Cubic Ta4Pt4Al3In from first principles

Ta4Pt4Al3In was derived from TaPtAl (F-43m) by replacing 25% of the Al by In in an ordered pattern.

Method
The geometry is from HSE06 (our DFT code, 420 eV cutoff) under symmetry constraints. Values from r2SCAN (our DFT code), r2SCAN+SOC (our DFT code) and the machine-learned potential PET-OMat-S follow a separate relaxation.

Computing times, on virtual CPUs of a shared AMD EPYC server
Method | k-points | One run
HSE06 (our DFT code) | 4×4×4 | 82 s on 2 CPUs
HSE06 (VASP) | 3×3×3 | not given
r2SCAN (our DFT code) | 5×5×5 | 33 s on 1 CPU
r2SCAN+SOC (our DFT code) | 5×5×5 | 45 s on 2 CPUs
TASK (VASP) | 5×5×5 | not given
DD-r2SCANH (VASP) | 3×3×3 | not given
PET-OMat-S | n/a | under 1 s on 1 CPU
One run is the wall time to compute the 12-atom cell from scratch, at fixed geometry with those k-points, plus any analysis of its bands, orbitals and charges, which differs between methods. One run of DD-r2SCANH (VASP) leaves out the run for its permittivity. Semilocal runs correct the energies, forces and stresses of HSE06 (our DFT code) and HSE06 (VASP) for a coarse k-mesh, and a single run's time leaves them out.

Properties
Property | HSE06 | r2SCAN | r2SCAN+SOC | PET-OMat-S
Band gap (eV) | 1.22 | 0.84 | 0.77 | n/a
Formation energy (eV/atom) | −0.766 | −0.706 | −0.720 | −0.604
Volume per atom (Å³) | 18.64 | 18.75 | 18.71 | 19.06
Bulk modulus (GPa) | 190 | 186 | n/a | 169
Harmonic-mean electron mass (m_e) | 0.221 | 0.197 | 0.228 | n/a
Harmonic-mean hole mass (m_e) | 0.25 | 0.24 | n/a | n/a
Shear modulus (GPa) | 89 | 85 | n/a | 71

In HSE06 the gap is direct in this ordered cell; the valence edge is mainly Pt p and In p; the conduction edge is mainly Ta d.

Stability
At 0 K, PBEsol in our DFT code finds no imaginary vibration at the zone centre. Its HSE06 energy of mixing from TaPtAl and TaPtIn in the F-43m structure is +5 meV/atom.

Structure
The crystal is cubic (P-43m). Its primitive cell in POSCAR format:
Ta4Pt4Al3In
1.0
0 0 6.0703
6.0703 0 0
0 6.0703 0
In Al Ta Pt
1 3 4 4
Direct
0.5 0.5 0.5
0.5 0 0
0 0.5 0
0 0 0.5
0 0 0
0 0.5 0.5
0.5 0 0.5
0.5 0.5 0
0.7555 0.7555 0.7555
0.7555 0.2445 0.2445
0.2445 0.7555 0.2445
0.2445 0.2445 0.7555